Relaxed structures: ZnAl4GeN6

In ZnAl4GeN6, one N atom in 18 (site 4 of 4) was replaced by C, P or As. All runs used one cell of 36 atoms, in which the atoms and the lattice relaxed.

ZnAl4GeN6 (Cm), relaxed in HSE06:
{"group": "Cm", "cell": {"a": 5.421, "b": 9.39, "c": 5.056, "beta": 90.05}, "sites": [["Al", "4b", 0.1658, 0.1682, 0.0154], ["Al", "4b", 0.3328, 0.3327, 0.5008], ["Ge", "2a", 0.3315, 0, 0.5018], ["N", "2a", 0.1612, 0.5, 0.6038], ["N", "2a", 0.3114, 0, 0.1374], ["N", "4b", 0.1684, 0.1639, 0.6328], ["N", "4b", 0.3453, 0.3218, 0.1349], ["Zn", "2a", 0.1715, 0.5, 0.0133]]}

ZnAl4GeN6 (Cm), relaxed in PBEsol:
{"group": "Cm", "cell": {"a": 5.426, "b": 9.398, "c": 5.07, "beta": 90.06}, "sites": [["Al", "4b", 0.1675, 0.167, 0.4991], ["Al", "4b", 0.3343, 0.3317, 0.985], ["Ge", "2a", 0.168, 0.5, 0.4985], ["N", "2a", 0.1861, 0.5, 0.8637], ["N", "2a", 0.3384, 0, 0.3928], ["N", "4b", 0.1558, 0.177, 0.8654], ["N", "4b", 0.3319, 0.3358, 0.367], ["Zn", "2a", 0.3286, 0, 0.9879]]}

ZnAl4GeN6 (Cm), relaxed in r2SCAN+D3(BJ):
{"group": "Cm", "cell": {"a": 5.404, "b": 9.361, "c": 5.047, "beta": 90.05}, "sites": [["Al", "4b", 0.1673, 0.1672, 0.4991], ["Al", "4b", 0.3343, 0.3317, 0.9851], ["Ge", "2a", 0.1683, 0.5, 0.4984], ["N", "2a", 0.1878, 0.5, 0.8634], ["N", "2a", 0.3382, 0, 0.3948], ["N", "4b", 0.1551, 0.1778, 0.865], ["N", "4b", 0.3319, 0.3357, 0.3669], ["Zn", "2a", 0.3284, 0, 0.9873]]}

C substituting for N (site 4 of 4) in ZnAl4GeN6 (Cm), 1 in 18, spin-polarized, relaxed in HSE06:
36
Lattice="2.7278 -4.723 5.0406 2.7278 4.723 5.0406 -5.4533 0 5.0394" pbc="T T T"
N -1.851 0 3.045
N 0.884 -1.559 3.182
N 0.884 1.559 3.182
Al 0.9 -1.592 5.108
Zn -1.794 0 5.144
Al 0.9 1.592 5.108
N 1.88 -3.039 5.704
N -0.836 -1.692 5.722
N -3.774 0 5.725
N 1.697 0 5.717
N -0.836 1.692 5.722
N 1.88 3.039 5.704
Al 1.814 -3.146 7.56
Al -0.88 -1.635 7.582
Ge -3.682 0 7.579
Ge 1.803 0 7.572
Al -0.88 1.635 7.582
Al 1.814 3.146 7.56
C -1.848 0 8.061
N 3.608 0 8.057
N -1.807 -3.199 8.225
N 0.944 -1.56 8.226
N 0.944 1.56 8.226
N -1.807 3.199 8.225
Zn 3.663 0 10.14
Al -1.827 -3.14 10.153
Al 0.914 -1.59 10.155
Zn -1.772 0 10.25
Al 0.914 1.59 10.155
Al -1.827 3.14 10.153
N -0.836 -1.694 10.751
N 1.698 0 10.763
N -0.836 1.694 10.751
Al -0.909 -1.593 12.615
Ge 1.812 0 12.611
Al -0.909 1.593 12.615

C substituting for N (site 4 of 4) in ZnAl4GeN6 (Cm), 1 in 18, spin-polarized, relaxed in PBEsol:
36
Lattice="2.7297 -4.7279 5.0466 2.7297 4.7279 5.0466 -5.4592 0 5.0465" pbc="T T T"
N -1.851 0 3.069
N 0.883 -1.563 3.184
N 0.883 1.563 3.184
Al 0.9 -1.595 5.111
Al 0.9 1.595 5.111
Zn -1.798 0 5.153
N 1.874 -3.053 5.708
N -0.844 -1.683 5.728
N -3.764 0 5.73
N 1.709 0 5.715
N -0.844 1.683 5.728
N 1.874 3.053 5.708
Al 1.813 -3.153 7.571
Al -0.888 -1.626 7.596
Ge -3.67 0 7.594
Ge 1.807 0 7.579
Al -0.888 1.626 7.596
Al 1.813 3.153 7.571
C -1.848 0 8.116
N 3.612 0 8.081
N -1.812 -3.2 8.235
N 0.944 -1.564 8.236
N 0.944 1.564 8.236
N -1.812 3.2 8.235
Zn 3.665 0 10.146
Al -1.831 -3.145 10.165
Al 0.915 -1.592 10.165
Zn -1.775 0 10.225
Al 0.915 1.592 10.165
Al -1.831 3.145 10.165
N -0.844 -1.685 10.76
N 1.714 0 10.771
N -0.844 1.685 10.76
Al -0.914 -1.592 12.631
Ge 1.815 0 12.627
Al -0.914 1.592 12.631

C substituting for N (site 4 of 4) in ZnAl4GeN6 (Cm), 1 in 18, spin-polarized, relaxed in r2SCAN:
36
Lattice="2.7274 -4.7236 5.0463 2.7274 4.7236 5.0463 -5.4536 0 5.0456" pbc="T T T"
N -1.849 0 3.055
N 0.883 -1.562 3.186
N 0.883 1.562 3.186
Al 0.899 -1.593 5.112
Al 0.899 1.593 5.112
Zn -1.794 0 5.151
N 1.878 -3.042 5.712
N -0.838 -1.69 5.73
N -3.771 0 5.731
N 1.699 0 5.72
N -0.838 1.69 5.73
N 1.878 3.042 5.712
Al 1.814 -3.148 7.569
Al -0.883 -1.631 7.591
Ge -3.674 0 7.59
Ge 1.804 0 7.579
Al -0.883 1.631 7.591
Al 1.814 3.148 7.569
C -1.846 0 8.088
N 3.61 0 8.071
N -1.809 -3.196 8.236
N 0.942 -1.563 8.236
N 0.942 1.563 8.236
N -1.809 3.196 8.236
Zn 3.663 0 10.15
Al -1.828 -3.141 10.164
Al 0.913 -1.591 10.165
Zn -1.772 0 10.243
Al 0.913 1.591 10.165
Al -1.828 3.141 10.164
N -0.838 -1.692 10.763
N 1.701 0 10.774
N -0.838 1.692 10.763
Al -0.911 -1.592 12.628
Ge 1.812 0 12.625
Al -0.911 1.592 12.628

C substituting for N (site 4 of 4) in ZnAl4GeN6 (Cm), 1 in 18, spin-polarized, relaxed in r2SCAN+D3(BJ):
36
Lattice="2.7192 -4.7088 5.0281 2.7192 4.7088 5.0281 -5.4368 0 5.0273" pbc="T T T"
N -1.843 0 3.046
N 0.88 -1.558 3.175
N 0.88 1.558 3.175
Al 0.896 -1.588 5.093
Zn -1.789 0 5.133
Al 0.896 1.588 5.093
N 1.871 -3.033 5.69
N -0.836 -1.683 5.71
N -3.758 0 5.709
N 1.695 0 5.697
N -0.836 1.683 5.71
N 1.871 3.033 5.69
Al 1.808 -3.138 7.543
Al 1.808 3.138 7.543
Al -0.88 -1.625 7.566
Ge -3.662 0 7.563
Ge 1.799 0 7.552
Al -0.88 1.625 7.566
N 3.599 0 8.043
C -1.84 0 8.063
N -1.804 -3.186 8.206
N 0.94 -1.559 8.206
N 0.94 1.559 8.206
N -1.804 3.186 8.206
Al -1.823 -3.131 10.127
Al 0.911 -1.586 10.128
Zn 3.652 0 10.112
Al 0.911 1.586 10.128
Al -1.823 3.131 10.127
Zn -1.766 0 10.203
N -0.836 -1.686 10.723
N 1.698 0 10.733
N -0.836 1.686 10.723
Al -0.908 -1.587 12.584
Ge 1.807 0 12.58
Al -0.908 1.587 12.584

P substituting for N (site 4 of 4) in ZnAl4GeN6 (Cm), 1 in 18, relaxed in HSE06:
36
Lattice="2.744 -4.7582 5.1121 2.744 4.7582 5.1121 -5.5017 0 5.1194" pbc="T T T"
N -1.873 0 3.058
N 0.854 -1.568 3.221
N 0.854 1.568 3.221
Al 0.914 -1.59 5.164
Zn -1.813 0 5.217
Al 0.914 1.59 5.164
N -0.835 -1.73 5.74
N -0.835 1.73 5.74
N 1.895 -3.051 5.771
N -3.842 0 5.765
N 1.895 3.051 5.771
N 1.654 0 5.87
Al 1.821 -3.165 7.649
Al -0.811 -1.788 7.578
Ge -3.861 0 7.612
Al -0.811 1.788 7.578
Al 1.821 3.165 7.649
Ge 1.784 0 7.707
N 3.619 0 8.181
N -1.81 -3.237 8.344
N 0.949 -1.594 8.341
N 0.949 1.594 8.341
N -1.81 3.237 8.344
P -1.839 0 8.399
Al -1.843 -3.141 10.292
Al 0.888 -1.598 10.287
Zn 3.679 0 10.286
Al 0.888 1.598 10.287
Al -1.843 3.141 10.292
Zn -1.807 0 10.638
N 1.687 0 10.912
N -0.826 -1.75 10.989
N -0.826 1.75 10.989
Al -0.922 -1.623 12.828
Ge 1.806 0 12.778
Al -0.922 1.623 12.828

P substituting for N (site 4 of 4) in ZnAl4GeN6 (Cm), 1 in 18, relaxed in PBEsol:
36
Lattice="2.7435 -4.7595 5.1271 2.7435 4.7595 5.1271 -5.5034 0 5.1359" pbc="T T T"
N -1.872 0 3.086
N 0.854 -1.57 3.232
N 0.854 1.57 3.232
Al 0.914 -1.59 5.175
Zn -1.816 0 5.222
Al 0.914 1.59 5.175
N 1.888 -3.063 5.787
N -0.844 -1.716 5.75
N -3.827 0 5.775
N -0.844 1.716 5.75
N 1.888 3.063 5.787
N 1.669 0 5.886
Al -0.816 -1.783 7.595
Ge -3.851 0 7.631
Al -0.816 1.783 7.595
Al 1.818 -3.17 7.672
Ge 1.785 0 7.732
Al 1.818 3.17 7.672
N 3.62 0 8.226
N -1.814 -3.234 8.372
N 0.945 -1.598 8.368
P -1.836 0 8.448
N 0.945 1.598 8.368
N -1.814 3.234 8.372
Al -1.845 -3.141 10.321
Al 0.885 -1.599 10.314
Zn 3.677 0 10.312
Al 0.885 1.599 10.314
Al -1.845 3.141 10.321
Zn -1.808 0 10.669
N 1.7 0 10.94
N -0.834 -1.74 11.023
N -0.834 1.74 11.023
Ge 1.806 0 12.816
Al -0.927 -1.62 12.871
Al -0.927 1.62 12.871

P substituting for N (site 4 of 4) in ZnAl4GeN6 (Cm), 1 in 18, relaxed in r2SCAN:
36
Lattice="2.7443 -4.759 5.1197 2.7443 4.759 5.1197 -5.5024 0 5.1271" pbc="T T T"
N -1.87 0 3.069
N 0.853 -1.571 3.228
N 0.853 1.571 3.228
Al 0.913 -1.591 5.171
Zn -1.812 0 5.223
Al 0.913 1.591 5.171
N 1.894 -3.054 5.781
N -0.837 -1.727 5.75
N -3.839 0 5.772
N -0.837 1.727 5.75
N 1.894 3.054 5.781
N 1.658 0 5.877
Al -0.813 -1.786 7.59
Ge -3.857 0 7.623
Al -0.813 1.786 7.59
Al 1.821 -3.167 7.66
Ge 1.786 0 7.717
Al 1.821 3.167 7.66
N 3.622 0 8.199
N -1.812 -3.235 8.358
N 0.947 -1.598 8.355
P -1.84 0 8.416
N 0.947 1.598 8.355
N -1.812 3.235 8.358
Al -1.844 -3.142 10.306
Al 0.888 -1.599 10.301
Zn 3.681 0 10.299
Al 0.888 1.599 10.301
Al -1.844 3.142 10.306
Zn -1.807 0 10.64
N 1.691 0 10.926
N -0.829 -1.747 11.004
N -0.829 1.747 11.004
Al -0.923 -1.62 12.845
Ge 1.807 0 12.797
Al -0.923 1.62 12.845

P substituting for N (site 4 of 4) in ZnAl4GeN6 (Cm), 1 in 18, relaxed in r2SCAN+D3(BJ):
36
Lattice="2.7351 -4.7432 5.1023 2.7351 4.7432 5.1023 -5.4843 0 5.1098" pbc="T T T"
N -1.864 0 3.06
N 0.85 -1.566 3.217
N 0.85 1.566 3.217
Al 0.91 -1.585 5.152
Zn -1.807 0 5.202
Al 0.91 1.585 5.152
N -0.835 -1.72 5.729
N -3.824 0 5.75
N -0.835 1.72 5.729
N 1.887 -3.045 5.76
N 1.887 3.045 5.76
N 1.653 0 5.856
Al 1.815 -3.157 7.635
Al -0.811 -1.78 7.563
Ge -3.843 0 7.596
Al -0.811 1.78 7.563
Al 1.815 3.157 7.635
Ge 1.78 0 7.692
N 3.611 0 8.174
N -1.807 -3.224 8.33
N 0.944 -1.593 8.327
N 0.944 1.593 8.327
N -1.807 3.224 8.33
P -1.833 0 8.391
Al -1.838 -3.131 10.27
Al 0.884 -1.594 10.265
Zn 3.668 0 10.263
Al 0.884 1.594 10.265
Al -1.838 3.131 10.27
Zn -1.801 0 10.608
N 1.687 0 10.887
N -0.826 -1.741 10.968
N -0.826 1.741 10.968
Al -0.92 -1.615 12.805
Ge 1.801 0 12.753
Al -0.92 1.615 12.805

As substituting for N (site 4 of 4) in ZnAl4GeN6 (Cm), 1 in 18, relaxed in HSE06:
36
Lattice="2.7518 -4.7699 5.1233 2.7518 4.7699 5.1233 -5.5165 0 5.1303" pbc="T T T"
N -1.88 0 3.055
N 0.844 -1.572 3.225
N 0.844 1.572 3.225
Al 0.917 -1.591 5.17
Zn -1.818 0 5.232
Al 0.917 1.591 5.17
N -0.833 -1.74 5.742
N -0.833 1.74 5.742
N 1.901 -3.055 5.775
N -3.863 0 5.766
N 1.901 3.055 5.775
N 1.647 0 5.893
Al -0.796 -1.821 7.577
Ge -3.9 0 7.613
Al -0.796 1.821 7.577
Al 1.826 -3.172 7.659
Ge 1.779 0 7.729
Al 1.826 3.172 7.659
N 3.628 0 8.19
N -1.81 -3.25 8.359
N 0.956 -1.605 8.357
N 0.956 1.605 8.357
N -1.81 3.25 8.359
As -1.831 0 8.454
Al -1.846 -3.146 10.31
Al 0.888 -1.603 10.306
Zn 3.69 0 10.306
Al 0.888 1.603 10.306
Al -1.846 3.146 10.31
Zn -1.808 0 10.748
N 1.69 0 10.931
N -0.821 -1.766 11.025
N -0.821 1.766 11.025
Ge 1.81 0 12.802
Al -0.92 -1.637 12.863
Al -0.92 1.637 12.863

As substituting for N (site 4 of 4) in ZnAl4GeN6 (Cm), 1 in 18, relaxed in PBEsol:
36
Lattice="2.7508 -4.7712 5.1386 2.7508 4.7712 5.1386 -5.5173 0 5.147" pbc="T T T"
N -1.878 0 3.084
N 0.844 -1.574 3.236
N 0.844 1.574 3.236
Al 0.917 -1.59 5.181
Zn -1.821 0 5.236
Al 0.917 1.59 5.181
N 1.893 -3.068 5.792
N -0.843 -1.724 5.752
N -3.846 0 5.775
N -0.843 1.724 5.752
N 1.893 3.068 5.792
N 1.662 0 5.909
Al -0.802 -1.815 7.594
Ge -3.888 0 7.632
Al -0.802 1.815 7.594
Al 1.823 -3.177 7.682
Al 1.823 3.177 7.682
Ge 1.78 0 7.754
N 3.629 0 8.236
N -1.814 -3.247 8.387
N 0.952 -1.609 8.385
N 0.952 1.609 8.385
N -1.814 3.247 8.387
As -1.828 0 8.505
Al -1.849 -3.145 10.339
Al 0.885 -1.604 10.334
Zn 3.687 0 10.332
Al 0.885 1.604 10.334
Al -1.849 3.145 10.339
Zn -1.808 0 10.787
N 1.702 0 10.959
N -0.828 -1.757 11.06
N -0.828 1.757 11.06
Ge 1.809 0 12.84
Al -0.925 -1.635 12.907
Al -0.925 1.635 12.907

As substituting for N (site 4 of 4) in ZnAl4GeN6 (Cm), 1 in 18, relaxed in r2SCAN:
36
Lattice="2.7521 -4.7709 5.1309 2.7521 4.7709 5.1309 -5.5173 0 5.1379" pbc="T T T"
N -1.877 0 3.066
N 0.844 -1.576 3.232
N 0.844 1.576 3.232
Al 0.916 -1.592 5.177
Zn -1.817 0 5.237
Al 0.916 1.592 5.177
N 1.9 -3.059 5.786
N -0.835 -1.737 5.753
N -3.859 0 5.773
N -0.835 1.737 5.753
N 1.9 3.059 5.786
N 1.651 0 5.899
Al -0.798 -1.819 7.59
Ge -3.897 0 7.625
Al -0.798 1.819 7.59
Al 1.826 -3.174 7.671
Ge 1.782 0 7.738
Al 1.826 3.174 7.671
N 3.631 0 8.209
N -1.812 -3.249 8.374
N 0.955 -1.609 8.371
N 0.955 1.609 8.371
N -1.812 3.249 8.374
As -1.832 0 8.467
Al -1.847 -3.147 10.325
Al 0.889 -1.604 10.32
Zn 3.691 0 10.319
Al 0.889 1.604 10.32
Al -1.847 3.147 10.325
Zn -1.808 0 10.751
N 1.694 0 10.945
N -0.823 -1.763 11.04
N -0.823 1.763 11.04
Ge 1.811 0 12.821
Al -0.921 -1.634 12.88
Al -0.921 1.634 12.88

As substituting for N (site 4 of 4) in ZnAl4GeN6 (Cm), 1 in 18, relaxed in r2SCAN+D3(BJ):
36
Lattice="2.7427 -4.7548 5.1132 2.7427 4.7548 5.1132 -5.4988 0 5.1204" pbc="T T T"
N -1.87 0 3.058
N 0.841 -1.571 3.221
N 0.841 1.571 3.221
Al 0.913 -1.586 5.158
Zn -1.812 0 5.216
Al 0.913 1.586 5.158
N -0.834 -1.729 5.731
N -0.834 1.729 5.731
N 1.893 -3.05 5.765
N -3.843 0 5.75
N 1.893 3.05 5.765
N 1.646 0 5.878
Al 1.82 -3.164 7.645
Al -0.796 -1.812 7.563
Ge -3.882 0 7.597
Al -0.796 1.812 7.563
Al 1.82 3.164 7.645
Ge 1.775 0 7.713
N 3.619 0 8.183
N -1.807 -3.237 8.345
N 0.951 -1.604 8.343
N 0.951 1.604 8.343
N -1.807 3.237 8.345
As -1.825 0 8.442
Al -1.841 -3.136 10.288
Al 0.885 -1.599 10.283
Zn 3.678 0 10.283
Al 0.885 1.599 10.283
Al -1.841 3.136 10.288
Zn -1.802 0 10.718
N 1.689 0 10.905
N -0.821 -1.757 11.003
N -0.821 1.757 11.003
Al -0.919 -1.629 12.839
Ge 1.805 0 12.776
Al -0.919 1.629 12.839
